Crystal record: NiPt2Zn (P4/mmm)

NiPt2Zn was modelled from NiCu2Zn (P4/mmm) by replacing Cu by Pt.

Structure relaxed by PBEsol in the program VASP. Also run on that structure: LAK (VASP), LDA (ABINIT) and all-electron WC (FLEUR).

Computing times, on virtual CPUs of a shared Intel Xeon server
Method | k-points | One run
PBEsol (VASP) | 11×11×11 | not given
LDA (ABINIT) | 11×11×11 | 12 min on 16 CPUs
WC (FLEUR) | 11×11×11 | not given
LAK (VASP) | 11×11×11 | not given
One run is the wall time to compute the 4-atom cell from scratch, at fixed geometry with those k-points, plus any analysis of its bands, orbitals and charges, which differs between methods.

The Fermi velocity is from interpolated bands, which at times puts it 10 to 20% too low. The density of states is a broadened average over interpolated bands, and can be 20% or more from the value at the Fermi level itself. The spins were started parallel, and another order may lie lower.

Property | Method and value
Formation energy (eV/atom) | PBEsol gives −0.307
Spin moment per atom (μB) | PBEsol gives 0.09, LAK gives 0.32, LDA gives 0.00, WC gives 0.00
Volume per atom (Å³) | PBEsol gives 13.36
Bulk modulus (GPa) | PBEsol gives 223
Density of states at E_F (states/eV per atom) | PBEsol gives 1.02, LAK gives 0.50, LDA gives 1.06, WC gives 1.04
Shear modulus (GPa) | PBEsol gives 78
Debye temperature from elasticity (K) | PBEsol gives 312
Highest phonon at Γ (cm⁻¹) | PBEsol gives 238
Mean Fermi velocity (10⁵ m/s) | PBEsol gives 3.4, LAK gives 5.2, LDA gives 3.3, WC gives 3.4

It has no band gap in PBEsol, and the states at the Fermi level are mainly Ni d and Pt d.

At 0 K, PBEsol finds no imaginary vibration at the zone centre.

The crystal is tetragonal (P4/mmm). Its primitive cell in JSON:
{"lattice_angstrom": [[3.8823, 0.0, 0.0], [0.0, 3.8823, 0.0], [0.0, 0.0, 3.5457]], "species": ["Ni", "Pt", "Pt", "Zn"], "fractional": [[0.0, 0.0, 0.0], [0.0, 0.5, 0.5], [0.5, 0.0, 0.5], [0.5, 0.5, 0.0]]}